Relaxed structures: Ti3VO8

In Ti3VO8, every Ti atom was replaced by Nb, Hf or W. Each began in the structure of Ti3VO8, and the atoms and the lattice relaxed within its symmetry.

W3VO8 (C2/m), held on the lattice of Ti3VO8, relaxed in PBEsol (VASP):
{"group": "C2/m", "cell": {"a": 9.16, "b": 5.831, "c": 4.578, "beta": 90.28}, "sites": [["O", "4i", 0.1499, 0, 0.7762], ["O", "4i", 0.1523, 0.5, 0.7817], ["O", "8j", 0.0966, 0.2475, 0.2852], ["V", "2c", 0, 0, 0.5], ["W", "2d", 0, 0.5, 0.5], ["W", "4e", 0.25, 0.25, 0]]}
